Relaxed structures: Ag2Cu7Sn2Bi

In Ag2Cu7Sn2Bi, every Cu atom was replaced by Co or Au. Each began in the structure of Ag2Cu7Sn2Bi, and the atoms and the lattice relaxed within its symmetry.

Ag2Au7Sn2Bi (P3m1), held on the lattice of Ag2Cu7Sn2Bi, relaxed in PBE (VASP):
{"group": "P3m1", "cell": {"a": 4.511, "c": 11.151}, "sites": [["Ag", "1a", 0, 0, 0.4993], ["Ag", "1c", "2/3", "1/3", 0.1653], ["Au", "1a", 0, 0, 0.2555], ["Au", "1a", 0, 0, 0.743], ["Au", "1b", "1/3", "2/3", 0.0948], ["Au", "1b", "1/3", "2/3", 0.5849], ["Au", "1b", "1/3", "2/3", 0.8351], ["Au", "1c", "2/3", "1/3", 0.4135], ["Au", "1c", "2/3", "1/3", 0.9082], ["Bi", "1a", 0, 0, 0.0009], ["Sn", "1b", "1/3", "2/3", 0.3389], ["Sn", "1c", "2/3", "1/3", 0.6606]]}
